Computed properties of Pb2ZrRuO6 (Pmm2)

Pb2ZrRuO6 was built from Pb2TiSnO6 (Pmm2; itself made from PbTiO3 by substitution) by replacing Ti by Zr, then replacing Sn by Ru.

How was it computed?
PBE: plane-wave DFT (VASP), gave the structure
SevenNet-0: machine-learned potential, relaxed for itself

Computing times, on virtual CPUs of a shared server
Method | k-points | One run
PBE (VASP) | 8×4×8 | 2.6 min on 6 CPUs
SevenNet-0 | n/a | under 1 s on 1 CPU
One run is the wall time to compute the 10-atom cell from scratch, at fixed geometry with those k-points, plus any analysis of its bands, orbitals and charges, which differs between methods.

A machine-learned potential finds that this structure, once disturbed, distorts and gains at least 25 meV per atom. The density of states is a broadened average over interpolated bands, and can be 20% or more from the value at the Fermi level itself. PBE often misses the gap of magnetic compounds like this one. Bulk Pb2ZrRuO6 was computed with parallel spins. At its relaxed geometry under PBE, one antiparallel start ends about 55 meV per magnetic atom higher, and no other order was tried.

Where are the atoms?
The crystal is orthorhombic (Pmm2). Its primitive cell in POSCAR format:
Pb2ZrRuO6
1.0
4.0891 0 0
0 8.2202 0
0 0 4.1346
O Zr Ru Pb
6 1 1 2
Direct
0.5 0.7428 0.4874
0 0 0.5117
0.5 0 0.9656
0.5 0.2572 0.4874
0 0.5 0.5057
0.5 0.5 0.9818
0.5 0 0.4465
0.5 0.5 0.4602
0 0.7426 0.8866
0 0.2574 0.8866

What does the calculation predict?
Formation energy (eV/atom): PBE gives −1.699, SevenNet-0 gives −1.691
Spin moment per atom (μB): PBE gives 0.19
Volume per atom (Å³): PBE gives 13.90, SevenNet-0 gives 14.24
Density of states at E_F (states/eV per atom): PBE gives 0.29

It has no band gap in PBE, and the states at the Fermi level are mainly Ru d and O p.

What is known of its stability?
At 0 K, SevenNet-0 finds it unstable, with imaginary vibration at the zone centre (down to 50i cm⁻¹).